Crystal record: LiRuO3 (C2/m)

The starting structure is a calculated one from the Open Quantum Materials Database.

Method
Our DFT code relaxed the cell in PBEsol, with our DFT code's soft PAW datasets, plane waves to 420 eV, Gaussian smearing of 0.1 eV. A copy was also relaxed with the machine-learned potential MACE-MPA-0, SCAN+rVV10 (VASP) and the hybrid HSE06 (our DFT code).

Computing times, on virtual CPUs of a shared AMD EPYC server
Method | k-points | One run
PBEsol (our DFT code) | 8×8×7 | 58 s on 1 CPU
r2SCAN (our DFT code) | 8×8×7 | 46 s on 1 CPU
OFR2 (VASP) | 8×8×7 | not given
SCAN+rVV10 (VASP) | 8×8×7 | not given
HSE06 (our DFT code) | 8×8×7 | 87 s on 6 CPUs
HISS (our DFT code) | 8×8×7 | 87 s on 6 CPUs
HSE06 (VASP) | 8×8×6 | not given
MACE-MPA-0 | n/a | under 1 s on 1 CPU
PBEsol+DMFT (w2dynamics) | 8×8×8 | not given
One run is the wall time to compute the 10-atom cell from scratch, at fixed geometry with those k-points, plus any analysis of its bands, orbitals and charges, which differs between methods. HSE06 (VASP) takes its exact exchange from every second k-point along each axis. DMFT's k-points and times are for primitive cells, which can have fewer atoms, and one run covers its bands and all the iterations of its loop.

HSE06 tends to make a metal's bands too wide and its moments too large, so a GGA is often nearer to measurement. SCAN+rVV10 is the meta-GGA SCAN with nonlocal correlation for dispersion forces. The density of states is a broadened average over interpolated bands, and can be 20% or more from the value at the Fermi level itself. The k-mesh alone can make changes of about 3% in the density of states, so its trend here is hardly resolved.

Properties
Property | PBEsol | MACE-MPA-0 | SCAN+rVV10 | HSE06
Formation energy (eV/atom) | −1.324 | −1.356 | −1.474 | −1.119
Bulk modulus (GPa) | 100 | 69 | n/a | 111
Density of states within 0.4 eV of E_F (states/eV per atom) | 0.46 | n/a | 0.43 | 0.24
Shear modulus (GPa) | 55 | 32 | n/a | 61

Stability
At 0 K, PBEsol finds no imaginary vibration at the zone centre, though HSE06 finds it unstable, with imaginary vibration at the zone centre (down to 244i cm⁻¹).

Structure
The crystal is monoclinic (C2/m). Its primitive cell in extended XYZ format, in Å:
10
Lattice="2.4651 -4.2389 0.0387 2.4651 4.2389 0.0387 -1.29 0 4.8006" pbc="T T T"
Li 2.465 -2.901 0.039
Li 2.465 2.901 0.039
O 1.071 0 1.154
O 2.57 0 3.723
O 0.22 1.591 3.445
O 3.42 -1.591 1.433
O 3.42 1.591 1.433
O 0.22 -1.591 3.445
Ru 1.82 -1.219 2.439
Ru 1.82 1.219 2.439